Relaxed structures: Ti2MnRh2CuGa2

One point defect at a time was put into Ti2MnRh2CuGa2: Ga vacancy; Mn-on-Ga antisite. The perfect cell has 32 atoms. Its lattice was held, and the atoms relaxed.

A neutral Ga vacancy in Ti2MnRh2CuGa2 (P-4m2), 32-atom cell, relaxed in r2SCAN:
{"group": "Imm2", "cell": {"a": 8.423, "b": 8.423, "c": 12.135}, "sites": [["Cu", "4d", 0, 0.2387, 0.5048], ["Cu", "4d", 0, 0.248, 0.0003], ["Ga", "2a", 0, 0, 0.127], ["Ga", "2b", 0, 0.5, 0.1257], ["Ga", "2b", 0, 0.5, 0.6253], ["Ga", "8e", 0.2492, 0.2502, 0.8731], ["Mn", "4c", 0.2476, 0.5, 0.2509], ["Mn", "4c", 0.2499, 0, 0.2489], ["Rh", "4c", 0.2465, 0, 0.5006], ["Rh", "4c", 0.2482, 0, 0.0001], ["Rh", "4d", 0, 0.2459, 0.7459], ["Rh", "4d", 0, 0.251, 0.2507], ["Ti", "2a", 0, 0, 0.3684], ["Ti", "2a", 0, 0, 0.8652], ["Ti", "2b", 0, 0.5, 0.3716], ["Ti", "2b", 0, 0.5, 0.8666], ["Ti", "8e", 0.2494, 0.247, 0.6319]]}

A neutral Ga vacancy in Ti2MnRh2CuGa2 (P-4m2), 32-atom cell, relaxed in PBEsol:
{"group": "Imm2", "cell": {"a": 8.377, "b": 8.377, "c": 12.086}, "sites": [["Cu", "4d", 0, 0.2365, 0.506], ["Cu", "4d", 0, 0.2481, 0.9999], ["Ga", "2a", 0, 0, 0.1267], ["Ga", "2b", 0, 0.5, 0.1247], ["Ga", "2b", 0, 0.5, 0.6243], ["Ga", "8e", 0.249, 0.2505, 0.8737], ["Mn", "4c", 0.2484, 0.5, 0.2503], ["Mn", "4c", 0.25, 0, 0.2489], ["Rh", "4c", 0.2454, 0, 0.501], ["Rh", "4c", 0.2481, 0, 0], ["Rh", "4d", 0, 0.2456, 0.7452], ["Rh", "4d", 0, 0.2515, 0.251], ["Ti", "2a", 0, 0, 0.3684], ["Ti", "2a", 0, 0, 0.8648], ["Ti", "2b", 0, 0.5, 0.3722], ["Ti", "2b", 0, 0.5, 0.8664], ["Ti", "8e", 0.2499, 0.247, 0.6318]]}

A neutral Ga vacancy in Ti2MnRh2CuGa2 (P-4m2), 32-atom cell, relaxed in r2SCAN+rVV10:
{"group": "Imm2", "cell": {"a": 8.398, "b": 8.398, "c": 12.095}, "sites": [["Cu", "4d", 0, 0.252, 0.0003], ["Cu", "4d", 0, 0.2613, 0.5048], ["Ga", "2a", 0, 0, 0.1255], ["Ga", "2a", 0, 0, 0.6253], ["Ga", "2b", 0, 0.5, 0.127], ["Ga", "8e", 0.2491, 0.2497, 0.8732], ["Mn", "4c", 0.2478, 0, 0.2508], ["Mn", "4c", 0.2499, 0.5, 0.2489], ["Rh", "4c", 0.246, 0.5, 0.5008], ["Rh", "4c", 0.2483, 0.5, 0.0001], ["Rh", "4d", 0, 0.2489, 0.2507], ["Rh", "4d", 0, 0.2543, 0.7458], ["Ti", "2a", 0, 0, 0.3718], ["Ti", "2a", 0, 0, 0.8669], ["Ti", "2b", 0, 0.5, 0.3686], ["Ti", "2b", 0, 0.5, 0.8654], ["Ti", "8e", 0.2494, 0.253, 0.6317]]}

A neutral Mn-on-Ga antisite in Ti2MnRh2CuGa2 (P-4m2), 32-atom cell, spin-polarized, relaxed in r2SCAN:
32
Lattice="0 8.4225 0 -8.4225 0 0 -4.2113 -4.2113 6.0674" pbc="T T T"
Rh -6.319 2.106 0.01
Rh -2.104 2.106 0.01
Ti -8.423 6.317 1.436
Ga -6.319 -0.002 1.5
Ga -2.104 -0.002 1.5
Ti -8.423 2.106 1.46
Ti -4.211 2.106 1.453
Ga -6.319 4.213 1.5
Ga -2.104 4.213 1.5
Ti -4.211 6.317 1.453
Rh -8.423 -0.026 3.031
Rh -4.211 0.002 3.032
Cu -6.307 2.106 3.031
Cu -2.115 2.106 3.031
Rh -8.423 4.237 3.031
Rh -4.211 4.209 3.032
Cu -10.525 6.317 3.031
Cu -6.32 6.317 3.031
Mn -8.423 2.106 4.545
Ga -8.423 -2.106 4.582
Ga -4.211 -2.106 4.567
Ti -10.533 -0.003 4.621
Ti -6.312 -0.003 4.621
Ga -4.211 2.106 4.569
Ti -10.533 4.214 4.621
Ti -6.312 4.214 4.621
Mn -4.211 -4.208 6.066
Mn -8.423 0.006 6.064
Mn -4.211 -0.003 6.066
Rh -10.529 2.106 6.065
Rh -6.316 2.106 6.065
Mn -8.423 4.206 6.064

A neutral Mn-on-Ga antisite in Ti2MnRh2CuGa2 (P-4m2), 32-atom cell, spin-polarized, relaxed in PBEsol:
32
Lattice="0 8.3765 0 -8.3765 0 0 -4.1883 -4.1883 6.0429" pbc="T T T"
Mn 0 0 0
Rh -6.281 2.094 0.011
Rh -2.095 2.094 0.011
Mn 0 4.188 0
Ti -4.188 2.094 1.448
Ti -8.377 6.282 1.436
Ti -4.188 6.282 1.445
Ga -6.286 -0.003 1.5
Ga -2.091 -0.003 1.5
Ti -8.377 2.094 1.458
Ga -6.286 4.192 1.5
Ga -2.091 4.192 1.5
Rh -8.377 -0.01 3.027
Rh -4.188 0.005 3.015
Cu -10.464 2.094 3.027
Cu -6.289 2.094 3.027
Rh -8.377 4.198 3.027
Rh -4.188 4.184 3.015
Cu -10.466 6.282 3.019
Cu -6.287 6.282 3.019
Ga -4.188 -2.094 4.543
Mn -8.377 2.094 4.546
Ga -4.188 2.094 4.541
Ga -8.377 -2.094 4.551
Ti -10.473 0 4.6
Ti -6.28 0 4.6
Ti -10.473 4.188 4.6
Ti -6.28 4.188 4.6
Mn -8.377 0.028 6.023
Rh -10.47 2.094 6.036
Rh -6.283 2.094 6.036
Mn -8.377 4.16 6.023

A neutral Mn-on-Ga antisite in Ti2MnRh2CuGa2 (P-4m2), 32-atom cell, spin-polarized, relaxed in r2SCAN+rVV10:
32
Lattice="0 8.3982 0 -8.3982 0 0 -4.1991 -4.1991 6.0477" pbc="T T T"
Rh -6.301 2.1 0.01
Rh -2.098 2.1 0.01
Ti -4.199 2.1 1.45
Ti -8.398 6.299 1.434
Ga -6.3 -0.002 1.496
Ga -2.098 -0.002 1.496
Ti -8.398 2.1 1.457
Ga -6.3 4.201 1.496
Ga -2.098 4.201 1.496
Ti -4.199 6.299 1.45
Rh -8.398 -0.025 3.022
Rh -4.199 0.002 3.022
Cu -6.289 2.1 3.021
Cu -2.109 2.1 3.021
Rh -8.398 4.224 3.022
Rh -4.199 4.197 3.022
Cu -10.494 6.299 3.022
Cu -6.302 6.299 3.022
Mn -8.398 2.1 4.531
Ga -8.398 -2.1 4.566
Ga -4.199 -2.1 4.551
Ti -10.503 -0.003 4.604
Ti -6.294 -0.003 4.604
Ga -4.199 2.1 4.554
Ti -10.503 4.202 4.604
Ti -6.294 4.202 4.604
Mn -4.199 -4.196 6.046
Mn -8.398 0.006 6.044
Mn -4.199 -0.003 6.046
Rh -10.498 2.1 6.045
Rh -6.299 2.1 6.045
Mn -8.398 4.193 6.044
